Trigonal Hf2ReS3Te3 from first principles

Hf2ReS3Te3 was derived from Hf2NbS3Te3 (P3m1; itself made from HfS2 by substitution) by replacing Nb by Sn, then replacing Sn by Re.

The geometry is from r2SCAN+rVV10 (our DFT code, 500 eV cutoff) under symmetry constraints. Single-point runs followed with the hybrid HSE06 (our DFT code). Values from rVV10 (our DFT code) follow a separate relaxation.

Computing times, on virtual CPUs of a shared AMD EPYC server
Method | k-points | One run
r2SCAN+rVV10 (our DFT code) | 9×9×2 | 99 s on 1 CPU
rVV10 (our DFT code) | 9×9×2 | 62 s on 1 CPU
r2SCAN (our DFT code) | 9×9×2 | 69 s on 1 CPU
HSE06 (our DFT code) | 9×9×2 | 86 s on 6 CPUs
One run is the wall time to compute the 9-atom cell from scratch, at fixed geometry with those k-points, plus any analysis of its bands, orbitals and charges, which differs between methods.

A machine-learned potential finds that this structure, once disturbed, distorts and gains at least 74 meV per atom. The formation energy's elemental references include the S8 molecule. HSE06 tends to make a metal's bands too wide and its moments too large, so a GGA is often nearer to measurement. The density of states is a broadened average over interpolated bands, and can be 20% or more from the value at the Fermi level itself.

The crystal is trigonal (P3m1). Its primitive cell in POSCAR format:
Hf2ReS3Te3
1.0
3.7155 0 0
-1.8577 3.2177 0
0 0 18.7771
S Re Te Hf
3 1 3 2
Direct
0.3333 0.6667 0.0794
0.3333 0.6667 0.3954
0.6667 0.3333 0.9298
0 0 0.3509
0.6667 0.3333 0.2549
0.6667 0.3333 0.5625
0.3333 0.6667 0.7609
0 0 0.0046
0 0 0.6618

Property | Method and value
Formation energy (eV/atom) | r2SCAN+rVV10 gives −0.911, rVV10 gives −0.767
Volume per atom (Å³) | r2SCAN+rVV10 gives 24.94, rVV10 gives 25.51
Bulk modulus (GPa) | rVV10 gives 35
Density of states at E_F (states/eV per atom) | r2SCAN+rVV10 gives 0.39, HSE06 gives 0.31, rVV10 gives 0.48
Shear modulus (GPa) | rVV10 gives 19
Highest phonon at Γ (cm⁻¹) | r2SCAN+rVV10 gives 326, rVV10 gives 298

It has no band gap in r2SCAN+rVV10, and the states at the Fermi level are mainly Re d and Hf d. It has none in HSE06 either. Local-orbital LDA in the program SIESTA disagrees on the volume per atom, giving 22.67 Å³.

At 0 K, r2SCAN+rVV10 finds no imaginary vibration at the zone centre.